Orthorhombic TiBr2Cl from first principles

This crystal was derived from ZrBr2Cl (Amm2) by replacing Zr by Ti.

We optimised the atoms and lattice with plane-wave HSE06+D3 in VASP, keeping the symmetry. We then ran N12 (VASP) on the result. For comparison we relaxed it with r2SCAN+D3(BJ) (VASP) and rev-vdW-DF2 (VASP).

Computing times, on virtual CPUs of a shared AMD EPYC server
Method | k-points | One run
HSE06+D3 (VASP) | 3×3×3 | not given
rev-vdW-DF2 (VASP) | 6×6×6 | not given
r2SCAN+D3(BJ) (VASP) | 6×6×6 | not given
N12 (VASP) | 6×6×6 | not given
PBEsol+DMFT (w2dynamics) | 6×6×6 | 12 min on 8 CPUs
One run is the wall time to compute the 8-atom cell from scratch, at fixed geometry with those k-points, plus any analysis of its bands, orbitals and charges, which differs between methods. Semilocal runs correct the energies, forces and stresses of HSE06+D3 (VASP) for a coarse k-mesh, and a single run's time leaves them out. DMFT's k-points and times are for primitive cells, which can have fewer atoms, and one run covers its bands and all the iterations of its loop.

The formation energy's elemental references include the Br2 molecule. HSE06+D3 (VASP): In tests on layered crystals, this functional mostly had a layer's own lattice within 1%, but put the layers 2 to 3% too far apart. N12 is a nonseparable gradient functional of the Minnesota family, fitted to molecules and solids. N12 typically makes a semiconductor's gap 0.9 eV too narrow. The HSE06+D3 k-mesh is coarse, which can put its gap about 0.05 eV off.

Property | HSE06+D3 | r2SCAN+D3(BJ) | rev-vdW-DF2 | N12
Band gap (eV) | 1.71 | 0.47 | 0.06 | 0.27
Formation energy (eV/atom) | n/a | −1.734 | −1.614 | n/a
Volume per atom (Å³) | 28.40 | 26.69 | 26.49 | n/a

Dynamical mean-field theory (PBEsol+DMFT in w2dynamics; U = 4.6 eV and J = 0.57 eV on Ti d; a static U of 3 eV on Br p and 4 eV on Cl p) describes the paramagnet at 600 K. Such results depend on U and J, and some true Mott insulators stay metals. The paramagnet is a Fermi liquid. It has a mass enhancement of 1.6 and no large unscreened d moment.

{"space_group": "Amm2 (No. 38)", "abc_angstrom": [5.879, 11.444, 6.755], "angles": [90, 90, 90], "sites": [["Cl", "4e", 0.5, 0.1476, 0.1468], ["Br", "2a", 0, 0, 0.3018], ["Br", "2b", 0.5, 0, 0.6864], ["Br", "4d", 0, 0.3457, 0.3561], ["Ti", "4c", 0.2748, 0, 0.001]]}